Crystal record: BaSrZnTeO6 (F-43m)

BaSrZnTeO6 was built from Ba2ZnTeO6 (Fm-3m) by replacing 50% of the Ba by Sr in an ordered pattern.

The geometry is from PBEsol (GPAW, 800 eV cutoff) under symmetry constraints. Single-point runs followed with the hybrid HSE06@PBE (GPAW). Values from the machine-learned potential MACE-MPA-0 follow a separate relaxation.

Computing times, on virtual CPUs of a shared server
Method | k-points | One run
PBEsol (GPAW) | 5×5×5 | 1.9 min on 2 CPUs
revTPSS (VASP) | 5×5×5 | not given
HSE06@PBE (GPAW) | 3×3×3 | 3.8 min on 2 CPUs
MACE-MPA-0 | n/a | under 1 s on 1 CPU
One run is the wall time to compute the 10-atom cell from scratch, at fixed geometry with those k-points, plus any analysis of its bands, orbitals and charges, which differs between methods.

Spin-orbit coupling is left out of the properties listed below, though the crystal holds Te.

The crystal is cubic (F-43m). Its primitive cell in extended XYZ format, in Å:
10
Lattice="-2.8377 -2.8377 4.0131 -2.8377 2.8377 4.0131 -5.6754 0 0" pbc="T T T"
O -5.675 0 5.943
O -4.311 1.365 4.013
O -4.311 -1.365 4.013
O -5.675 0 2.083
O -7.04 -1.365 4.013
O -7.04 1.365 4.013
Zn 0 0 0
Te -5.675 0 4.013
Sr -8.513 0 6.02
Ba -2.838 0 2.007

Zn has 6 O at 2.08 Å; Te has 6 O at 1.93 Å.

Property | PBEsol | HSE06@PBE | MACE-MPA-0
Band gap (eV) | 1.05 | 2.79 | n/a
Formation energy (eV/atom) | −2.081 | n/a | −2.129
Volume per atom (Å³) | 12.93 | n/a | 13.72
Bulk modulus (GPa) | 137 | n/a | 108
Harmonic-mean electron mass (m_e) | 0.218 | n/a | n/a

In PBEsol the gap is direct; the valence edge is mainly O p; the conduction edge is mainly Zn s, Te s and O s. In VASP, PBEsol gives a band gap of 0.91 eV. Local-orbital PBE in the program CP2K disagrees on the band gap, giving 0.00 eV.

At 0 K, PBEsol finds it unstable, with imaginary vibration at the zone centre (down to 86i cm⁻¹).